Relaxed structures: NbCoSi

In NbCoSi, one Si atom in 8 was replaced by Ga or In. All runs used one cell of 24 atoms, in which the atoms and the lattice relaxed.

NbCoSi (P4/nmm), relaxed in PBEsol:
{"group": "P4/nmm", "origin": 2, "cell": {"a": 3.583, "c": 6.172}, "sites": [["Co", "2a", 0.25, 0.75, 0], ["Nb", "2c", 0.25, 0.25, 0.3407], ["Si", "2c", 0.25, 0.25, 0.7709]]}

Ga substituting for Si in NbCoSi (P4/nmm), 1 in 8, relaxed in r2SCAN:
{"group": "I4mm", "cell": {"a": 7.218, "c": 12.409}, "sites": [["Co", "8d", 0, 0.2498, 0.0005], ["Co", "8d", 0, 0.2518, 0.5014], ["Ga", "2a", 0, 0, 0.3783], ["Nb", "2a", 0, 0, 0.164], ["Nb", "2a", 0, 0, 0.6708], ["Nb", "4b", 0, 0.5, 0.17], ["Nb", "8c", 0.2465, 0.2465, 0.8307], ["Si", "2a", 0, 0, 0.8877], ["Si", "4b", 0, 0.5, 0.3864], ["Si", "8c", 0.2495, 0.2495, 0.614]]}

Ga substituting for Si in NbCoSi (P4/nmm), 1 in 8, relaxed in PBEsol:
{"group": "I4mm", "cell": {"a": 7.19, "c": 12.359}, "sites": [["Co", "8d", 0, 0.2499, 0.0005], ["Co", "8d", 0, 0.2514, 0.5013], ["Ga", "2a", 0, 0, 0.3771], ["Nb", "2a", 0, 0, 0.1638], ["Nb", "2a", 0, 0, 0.6706], ["Nb", "4b", 0, 0.5, 0.1698], ["Nb", "8c", 0.2467, 0.2467, 0.8309], ["Si", "2a", 0, 0, 0.8867], ["Si", "4b", 0, 0.5, 0.3853], ["Si", "8c", 0.2495, 0.2495, 0.6152]]}

In substituting for Si in NbCoSi (P4/nmm), 1 in 8, relaxed in r2SCAN:
{"group": "I4mm", "cell": {"a": 7.275, "c": 12.49}, "sites": [["Co", "8d", 0, 0.2504, 0.0013], ["Co", "8d", 0, 0.2572, 0.504], ["In", "2a", 0, 0, 0.3721], ["Nb", "2a", 0, 0, 0.1543], ["Nb", "2a", 0, 0, 0.6724], ["Nb", "4b", 0, 0.5, 0.1701], ["Nb", "8c", 0.2384, 0.2384, 0.8298], ["Si", "2a", 0, 0, 0.8914], ["Si", "4b", 0, 0.5, 0.3859], ["Si", "8c", 0.2486, 0.2486, 0.6143]]}

In substituting for Si in NbCoSi (P4/nmm), 1 in 8, relaxed in PBEsol:
{"group": "I4mm", "cell": {"a": 7.246, "c": 12.433}, "sites": [["Co", "8d", 0, 0.2507, 0.0014], ["Co", "8d", 0, 0.2568, 0.5038], ["In", "2a", 0, 0, 0.3711], ["Nb", "2a", 0, 0, 0.1541], ["Nb", "2a", 0, 0, 0.6721], ["Nb", "4b", 0, 0.5, 0.1699], ["Nb", "8c", 0.2386, 0.2386, 0.8301], ["Si", "2a", 0, 0, 0.8905], ["Si", "4b", 0, 0.5, 0.3846], ["Si", "8c", 0.2486, 0.2486, 0.6155]]}
